Relaxed structures: GeS

In GeS, every Ge atom was replaced by Zn, Cd or Sn. Each began in the structure of GeS, and the atoms and the lattice relaxed within its symmetry.

ZnS (Fm-3m), relaxed in rev-vdW-DF2 (VASP):
{"group": "Fm-3m", "cell": {"a": 5.079}, "sites": [["S", "4a", 0, 0, 0], ["Zn", "4b", 0, 0, 0.5]]}

SnS (R3m), relaxed in rev-vdW-DF2 (VASP) (doubtful):
{"group": "R3m", "cell": {"a": 4.112, "c": 10.073}, "sites": [["S", "3a", 0, 0, 0.4887], ["Sn", "3a", 0, 0, 0.9903]]}
